Relaxed structures: ZnGeO3

Biaxial strain was applied to ZnGeO3 in the (11-20) plane. Positive strain is tensile. The atoms and the rest of the lattice relaxed, so that the only stress is the imposed one.

ZnGeO3 (R3c), relaxed in LDA (VASP):
{"group": "R3c", "cell": {"a": 5.007, "c": 13.042}, "sites": [["Ge", "6a", 0, 0, 0.2763], ["O", "18b", 0.0146, 0.3843, 0.0376], ["Zn", "6a", 0, 0, 0.4989]]}

ZnGeO3 (R3c), relaxed in MS-B86bl (VASP):
{"group": "R3c", "cell": {"a": 5.061, "c": 13.208}, "sites": [["Ge", "6a", 0, 0, 0.276], ["O", "18b", 0.0115, 0.3879, 0.0376], ["Zn", "6a", 0, 0, 0.4991]]}

ZnGeO3 (R3c), -0.8% biaxial strain in the (11-20) plane, relaxed in r2SCAN (VASP):
{"group": "Cc", "cell": {"a": 8.636, "b": 5.055, "c": 5.192, "beta": 123.68}, "sites": [["Ge", "4a", 0.027, 0.2502, 0.8299], ["O", "4a", 0.0984, 0.0504, 0.6096], ["O", "4a", 0.2809, 0.368, 0.1093], ["O", "4a", 0.4807, 0.068, 0.6105], ["Zn", "4a", 0.251, 0.2512, 0.5044]]}

ZnGeO3 (R3c), -0.8% biaxial strain in the (11-20) plane, relaxed in PBEsol (GPAW):
{"group": "Cc", "cell": {"a": 8.652, "b": 5.066, "c": 5.206, "beta": 123.64}, "sites": [["Ge", "4a", 0.0267, 0.2503, 0.829], ["O", "4a", 0.1013, 0.05, 0.6119], ["O", "4a", 0.2805, 0.3711, 0.1117], ["O", "4a", 0.4805, 0.0711, 0.6127], ["Zn", "4a", 0.249, 0.2513, 0.4985]]}

ZnGeO3 (R3c), -0.8% biaxial strain in the (11-20) plane, relaxed in LDA (SIESTA):
{"group": "Cc", "cell": {"a": 8.621, "b": 5.048, "c": 5.17, "beta": 123.77}, "sites": [["Ge", "4a", 0.0243, 0.2505, 0.8216], ["O", "4a", 0.1048, 0.0481, 0.6164], ["O", "4a", 0.28, 0.3735, 0.1158], ["O", "4a", 0.4816, 0.0749, 0.6167], ["Zn", "4a", 0.2472, 0.2511, 0.4932]]}

ZnGeO3 (R3c), -1.6% biaxial strain in the (11-20) plane, relaxed in r2SCAN (VASP):
{"group": "Cc", "cell": {"a": 8.567, "b": 5.084, "c": 5.15, "beta": 123.68}, "sites": [["Ge", "4a", 0.0273, 0.2505, 0.8297], ["O", "4a", 0.0978, 0.0504, 0.6084], ["O", "4a", 0.2807, 0.3679, 0.1077], ["O", "4a", 0.4806, 0.0682, 0.6103], ["Zn", "4a", 0.2515, 0.2525, 0.5076]]}

ZnGeO3 (R3c), -1.6% biaxial strain in the (11-20) plane, relaxed in PBEsol (GPAW):
{"group": "Cc", "cell": {"a": 8.583, "b": 5.096, "c": 5.164, "beta": 123.64}, "sites": [["Ge", "4a", 0.027, 0.2506, 0.8287], ["O", "4a", 0.1008, 0.05, 0.6108], ["O", "4a", 0.2803, 0.3712, 0.1105], ["O", "4a", 0.4803, 0.0712, 0.6126], ["Zn", "4a", 0.2494, 0.2527, 0.5012]]}

ZnGeO3 (R3c), -1.6% biaxial strain in the (11-20) plane, relaxed in LDA (SIESTA):
{"group": "Cc", "cell": {"a": 8.552, "b": 5.078, "c": 5.128, "beta": 123.77}, "sites": [["Ge", "4a", 0.0247, 0.2509, 0.8214], ["O", "4a", 0.1044, 0.048, 0.6156], ["O", "4a", 0.2798, 0.3736, 0.1146], ["O", "4a", 0.4814, 0.0748, 0.6163], ["Zn", "4a", 0.2476, 0.2523, 0.4958]]}

ZnGeO3 (R3c), -2.4% biaxial strain in the (11-20) plane, relaxed in r2SCAN (VASP):
{"group": "Cc", "cell": {"a": 8.497, "b": 5.114, "c": 5.108, "beta": 123.68}, "sites": [["Ge", "4a", 0.0274, 0.2507, 0.8293], ["O", "4a", 0.0972, 0.0508, 0.6069], ["O", "4a", 0.2805, 0.3677, 0.1067], ["O", "4a", 0.4805, 0.0684, 0.6102], ["Zn", "4a", 0.2522, 0.2544, 0.5105]]}

ZnGeO3 (R3c), -2.4% biaxial strain in the (11-20) plane, relaxed in PBEsol (GPAW):
{"group": "Cc", "cell": {"a": 8.513, "b": 5.128, "c": 5.122, "beta": 123.64}, "sites": [["Ge", "4a", 0.0272, 0.2508, 0.8283], ["O", "4a", 0.1004, 0.0499, 0.6097], ["O", "4a", 0.2802, 0.3714, 0.1093], ["O", "4a", 0.4802, 0.0713, 0.6126], ["Zn", "4a", 0.2499, 0.2542, 0.5039]]}

ZnGeO3 (R3c), -2.4% biaxial strain in the (11-20) plane, relaxed in LDA (VASP):
{"group": "Cc", "cell": {"a": 8.465, "b": 5.102, "c": 5.095, "beta": 123.62}, "sites": [["Ge", "4a", 0.027, 0.2507, 0.8277], ["O", "4a", 0.1015, 0.0503, 0.6095], ["O", "4a", 0.2799, 0.3734, 0.1094], ["O", "4a", 0.4795, 0.0727, 0.6128], ["Zn", "4a", 0.25, 0.2545, 0.5043]]}

ZnGeO3 (R3c), -2.4% biaxial strain in the (11-20) plane, relaxed in MS-B86bl (VASP):
{"group": "Cc", "cell": {"a": 8.557, "b": 5.151, "c": 5.156, "beta": 123.59}, "sites": [["Ge", "4a", 0.027, 0.2514, 0.8275], ["O", "4a", 0.0982, 0.0513, 0.6105], ["O", "4a", 0.2814, 0.3672, 0.1087], ["O", "4a", 0.4814, 0.0691, 0.6118], ["Zn", "4a", 0.2499, 0.2537, 0.5052]]}

ZnGeO3 (R3c), -2.4% biaxial strain in the (11-20) plane, other dimensions held, relaxed in r2SCAN (VASP):
{"group": "Cc", "cell": {"a": 8.497, "b": 5.026, "c": 5.108, "beta": 123.68}, "sites": [["Ge", "4a", 0.0273, 0.2504, 0.8301], ["O", "4a", 0.0974, 0.0502, 0.6074], ["O", "4a", 0.2805, 0.3678, 0.1069], ["O", "4a", 0.4802, 0.0676, 0.6092], ["Zn", "4a", 0.2525, 0.2527, 0.5102]]}

ZnGeO3 (R3c), -2.4% biaxial strain in the (11-20) plane, other dimensions held, relaxed in PBEsol (GPAW):
{"group": "Cc", "cell": {"a": 8.513, "b": 5.036, "c": 5.122, "beta": 123.64}, "sites": [["Ge", "4a", 0.027, 0.2505, 0.829], ["O", "4a", 0.1005, 0.0496, 0.6101], ["O", "4a", 0.2802, 0.3713, 0.1096], ["O", "4a", 0.4799, 0.0707, 0.6115], ["Zn", "4a", 0.2503, 0.2524, 0.5036]]}

ZnGeO3 (R3c), -2.4% biaxial strain in the (11-20) plane, other dimensions held, relaxed in LDA (SIESTA):
{"group": "Cc", "cell": {"a": 8.482, "b": 5.018, "c": 5.087, "beta": 123.77}, "sites": [["Ge", "4a", 0.0249, 0.2507, 0.8223], ["O", "4a", 0.1038, 0.0477, 0.6144], ["O", "4a", 0.2796, 0.3734, 0.1133], ["O", "4a", 0.481, 0.0741, 0.6149], ["Zn", "4a", 0.2487, 0.2521, 0.4988]]}
